Relaxed structures: ZrTaSeTe3

Biaxial strain was applied to ZrTaSeTe3 in the (0001) plane. Positive strain is tensile. Indices refer to the conventional cell of the ordered crystal (P3m1). The atoms and the rest of the lattice relaxed, so that the only stress is the imposed one.

ZrTaSeTe3 (P3m1), relaxed in LDA (VASP):
{"group": "P3m1", "cell": {"a": 3.684, "c": 12.872}, "sites": [["Se", "1a", 0, 0, 0.6357], ["Ta", "1b", "1/3", "2/3", 0.9958], ["Te", "1a", 0, 0, 0.134], ["Te", "1c", "2/3", "1/3", 0.3645], ["Te", "1c", "2/3", "1/3", 0.8566], ["Zr", "1b", "1/3", "2/3", 0.5135]]}

ZrTaSeTe3 (P3m1), relaxed in vdW-DF3-opt2 (Quantum ESPRESSO):
{"group": "P3m1", "cell": {"a": 3.761, "c": 13.19}, "sites": [["Se", "1a", 0, 0, 0.632], ["Ta", "1b", "1/3", "2/3", 0.9957], ["Te", "1a", 0, 0, 0.1308], ["Te", "1c", "2/3", "1/3", 0.3681], ["Te", "1c", "2/3", "1/3", 0.8598], ["Zr", "1b", "1/3", "2/3", 0.5136]]}

ZrTaSeTe3 (P3m1), relaxed in HSE06+D3(BJ) (our DFT code):
{"group": "P3m1", "cell": {"a": 3.68, "c": 12.69}, "sites": [["Se", "1a", 0, 0, 0.6363], ["Ta", "1b", "1/3", "2/3", 0.9965], ["Te", "1a", 0, 0, 0.1366], ["Te", "1c", "2/3", "1/3", 0.3627], ["Te", "1c", "2/3", "1/3", 0.8556], ["Zr", "1b", "1/3", "2/3", 0.5123]]}

ZrTaSeTe3 (P3m1), relaxed in rev-vdW-DF2 (CP2K):
{"group": "P3m1", "cell": {"a": 3.798, "c": 13.417}, "sites": [["Se", "1a", 0, 0, 0.6308], ["Ta", "1b", "1/3", "2/3", 0.9947], ["Te", "1a", 0, 0, 0.1277], ["Te", "1c", "2/3", "1/3", 0.371], ["Te", "1c", "2/3", "1/3", 0.8613], ["Zr", "1b", "1/3", "2/3", 0.5145]]}

ZrTaSeTe3 (P3m1), -0.5% biaxial strain in the (0001) plane, relaxed in r2SCAN+D3(BJ) (our DFT code):
{"group": "P3m1", "cell": {"a": 3.767, "c": 13.345}, "sites": [["Se", "1a", 0, 0, 0.6296], ["Ta", "1b", "1/3", "2/3", 0.9949], ["Te", "1a", 0, 0, 0.1271], ["Te", "1c", "2/3", "1/3", 0.3718], ["Te", "1c", "2/3", "1/3", 0.8625], ["Zr", "1b", "1/3", "2/3", 0.5141]]}

ZrTaSeTe3 (P3m1), -0.5% biaxial strain in the (0001) plane, relaxed in rVV10 (our DFT code):
{"group": "P3m1", "cell": {"a": 3.813, "c": 13.413}, "sites": [["Se", "1a", 0, 0, 0.6313], ["Ta", "1b", "1/3", "2/3", 0.9948], ["Te", "1a", 0, 0, 0.1288], ["Te", "1c", "2/3", "1/3", 0.3704], ["Te", "1c", "2/3", "1/3", 0.8603], ["Zr", "1b", "1/3", "2/3", 0.5144]]}

ZrTaSeTe3 (P3m1), -0.5% biaxial strain in the (0001) plane, relaxed in vdW-DF3-opt2 (Quantum ESPRESSO):
{"group": "P3m1", "cell": {"a": 3.743, "c": 13.234}, "sites": [["Se", "1a", 0, 0, 0.6327], ["Ta", "1b", "1/3", "2/3", 0.9953], ["Te", "1a", 0, 0, 0.1307], ["Te", "1c", "2/3", "1/3", 0.3682], ["Te", "1c", "2/3", "1/3", 0.8593], ["Zr", "1b", "1/3", "2/3", 0.5139]]}

ZrTaSeTe3 (P3m1), +0.5% biaxial strain in the (0001) plane, relaxed in r2SCAN+D3(BJ) (our DFT code):
{"group": "P3m1", "cell": {"a": 3.805, "c": 13.273}, "sites": [["Se", "1a", 0, 0, 0.6288], ["Ta", "1b", "1/3", "2/3", 0.9951], ["Te", "1a", 0, 0, 0.1268], ["Te", "1c", "2/3", "1/3", 0.3721], ["Te", "1c", "2/3", "1/3", 0.8631], ["Zr", "1b", "1/3", "2/3", 0.5141]]}

ZrTaSeTe3 (P3m1), +0.5% biaxial strain in the (0001) plane, relaxed in rVV10 (our DFT code):
{"group": "P3m1", "cell": {"a": 3.851, "c": 13.326}, "sites": [["Se", "1a", 0, 0, 0.6305], ["Ta", "1b", "1/3", "2/3", 0.995], ["Te", "1a", 0, 0, 0.1287], ["Te", "1c", "2/3", "1/3", 0.3706], ["Te", "1c", "2/3", "1/3", 0.8609], ["Zr", "1b", "1/3", "2/3", 0.5143]]}

ZrTaSeTe3 (P3m1), +0.5% biaxial strain in the (0001) plane, relaxed in vdW-DF3-opt2 (Quantum ESPRESSO):
{"group": "P3m1", "cell": {"a": 3.78, "c": 13.144}, "sites": [["Se", "1a", 0, 0, 0.6317], ["Ta", "1b", "1/3", "2/3", 0.9956], ["Te", "1a", 0, 0, 0.1307], ["Te", "1c", "2/3", "1/3", 0.3684], ["Te", "1c", "2/3", "1/3", 0.8599], ["Zr", "1b", "1/3", "2/3", 0.5136]]}

ZrTaSeTe3 (P3m1), +1% biaxial strain in the (0001) plane, relaxed in r2SCAN+D3(BJ) (our DFT code):
{"group": "P3m1", "cell": {"a": 3.824, "c": 13.232}, "sites": [["Se", "1a", 0, 0, 0.6283], ["Ta", "1b", "1/3", "2/3", 0.9953], ["Te", "1a", 0, 0, 0.1267], ["Te", "1c", "2/3", "1/3", 0.3723], ["Te", "1c", "2/3", "1/3", 0.8635], ["Zr", "1b", "1/3", "2/3", 0.514]]}

ZrTaSeTe3 (P3m1), +1% biaxial strain in the (0001) plane, relaxed in rVV10 (our DFT code):
{"group": "P3m1", "cell": {"a": 3.87, "c": 13.285}, "sites": [["Se", "1a", 0, 0, 0.6301], ["Ta", "1b", "1/3", "2/3", 0.9951], ["Te", "1a", 0, 0, 0.1286], ["Te", "1c", "2/3", "1/3", 0.3707], ["Te", "1c", "2/3", "1/3", 0.8612], ["Zr", "1b", "1/3", "2/3", 0.5143]]}

ZrTaSeTe3 (P3m1), +1% biaxial strain in the (0001) plane, relaxed in LDA (VASP):
{"group": "P3m1", "cell": {"a": 3.72, "c": 12.777}, "sites": [["Se", "1a", 0, 0, 0.6347], ["Ta", "1b", "1/3", "2/3", 0.9962], ["Te", "1a", 0, 0, 0.1341], ["Te", "1c", "2/3", "1/3", 0.3646], ["Te", "1c", "2/3", "1/3", 0.8573], ["Zr", "1b", "1/3", "2/3", 0.5132]]}

ZrTaSeTe3 (P3m1), +1% biaxial strain in the (0001) plane, relaxed in vdW-DF3-opt2 (Quantum ESPRESSO):
{"group": "P3m1", "cell": {"a": 3.799, "c": 13.105}, "sites": [["Se", "1a", 0, 0, 0.6313], ["Ta", "1b", "1/3", "2/3", 0.9958], ["Te", "1a", 0, 0, 0.1306], ["Te", "1c", "2/3", "1/3", 0.3686], ["Te", "1c", "2/3", "1/3", 0.8603], ["Zr", "1b", "1/3", "2/3", 0.5135]]}

ZrTaSeTe3 (P3m1), +1% biaxial strain in the (0001) plane, relaxed in HSE06+D3(BJ) (our DFT code):
{"group": "P3m1", "cell": {"a": 3.717, "c": 12.623}, "sites": [["Se", "1a", 0, 0, 0.6355], ["Ta", "1b", "1/3", "2/3", 0.9967], ["Te", "1a", 0, 0, 0.1363], ["Te", "1c", "2/3", "1/3", 0.363], ["Te", "1c", "2/3", "1/3", 0.8563], ["Zr", "1b", "1/3", "2/3", 0.5123]]}

ZrTaSeTe3 (P3m1), +1% biaxial strain in the (0001) plane, relaxed in rev-vdW-DF2 (CP2K):
{"group": "P3m1", "cell": {"a": 3.837, "c": 13.331}, "sites": [["Se", "1a", 0, 0, 0.6298], ["Ta", "1b", "1/3", "2/3", 0.9951], ["Te", "1a", 0, 0, 0.1277], ["Te", "1c", "2/3", "1/3", 0.3712], ["Te", "1c", "2/3", "1/3", 0.862], ["Zr", "1b", "1/3", "2/3", 0.5143]]}

ZrTaSeTe3 (P3m1), +1% biaxial strain in the (0001) plane, other dimensions held, relaxed in r2SCAN+D3(BJ) (our DFT code):
{"group": "P3m1", "cell": {"a": 3.824, "c": 13.31}, "sites": [["Se", "1a", 0, 0, 0.6278], ["Ta", "1b", "1/3", "2/3", 0.9951], ["Te", "1a", 0, 0, 0.1259], ["Te", "1c", "2/3", "1/3", 0.3731], ["Te", "1c", "2/3", "1/3", 0.864], ["Zr", "1b", "1/3", "2/3", 0.5141]]}

ZrTaSeTe3 (P3m1), +1% biaxial strain in the (0001) plane, other dimensions held, relaxed in rVV10 (our DFT code):
{"group": "P3m1", "cell": {"a": 3.87, "c": 13.368}, "sites": [["Se", "1a", 0, 0, 0.6294], ["Ta", "1b", "1/3", "2/3", 0.9952], ["Te", "1a", 0, 0, 0.1279], ["Te", "1c", "2/3", "1/3", 0.3713], ["Te", "1c", "2/3", "1/3", 0.8619], ["Zr", "1b", "1/3", "2/3", 0.5142]]}

ZrTaSeTe3 (P3m1), +1% biaxial strain in the (0001) plane, other dimensions held, relaxed in vdW-DF3-opt2 (Quantum ESPRESSO):
{"group": "P3m1", "cell": {"a": 3.799, "c": 13.185}, "sites": [["Se", "1a", 0, 0, 0.6306], ["Ta", "1b", "1/3", "2/3", 0.9957], ["Te", "1a", 0, 0, 0.1299], ["Te", "1c", "2/3", "1/3", 0.3693], ["Te", "1c", "2/3", "1/3", 0.861], ["Zr", "1b", "1/3", "2/3", 0.5136]]}
